Crystal record: Zr3V2N5 (Immm)

Zr3V2N5 was derived from Ti3V2N5 (Immm; itself made from TiN by substitution) by replacing Ti by Zr.

How was it computed?
r2SCAN: meta-GGA DFT (VASP), gave the structure
PBEsol: plane-wave DFT (VASP), relaxed for itself
MACE-MPA-0: machine-learned potential, relaxed for itself

Computing times, on virtual CPUs of a shared AMD EPYC server
Method | k-points | One run
r2SCAN (VASP) | 10×10×10 | 6.1 min on 16 CPUs
PBEsol (VASP) | 10×10×10 | 3.6 min on 16 CPUs
LAK (VASP) | 10×10×10 | 8.9 min on 16 CPUs
MACE-MPA-0 | n/a | under 1 s on 1 CPU
One run is the wall time to compute the 10-atom cell from scratch, at fixed geometry with those k-points, plus any analysis of its bands, orbitals and charges, which differs between methods.

r2SCAN tends to overstate a metal's moments. The density of states is a broadened average over interpolated bands, and can be 20% or more from the value at the Fermi level itself. The spins were started parallel, and another order may lie lower.

What does the calculation predict?
Property | Method and value
Formation energy (eV/atom) | r2SCAN gives −1.672, PBEsol gives −1.552, MACE-MPA-0 gives −1.388
Spin moment per atom (μB) | r2SCAN gives 0.45, PBEsol gives 0.25
Volume per atom (Å³) | r2SCAN gives 11.19, PBEsol gives 10.69, MACE-MPA-0 gives 11.07
Bulk modulus (GPa) | MACE-MPA-0 gives 223
Density of states at E_F (states/eV per atom) | r2SCAN gives 0.38, PBEsol gives 0.56

It has no band gap in r2SCAN, and the states at the Fermi level are mainly V d.

What is known of its stability?
At 0 K, MACE-MPA-0 finds no imaginary vibration in a supercell of 80 atoms.

Where are the atoms?
Orthorhombic, Immm (No. 71), with a = 3.168 Å, b = 4.474 Å, c = 15.786 Å
N 4j (1/2, 0, 0.0997), 2d (0, 1/2, 0), 4j (0, 1/2, 0.1981)
Zr 2a (0, 0, 0), 4i (0, 0, 0.1974)
V 4i (0, 0, 0.3987)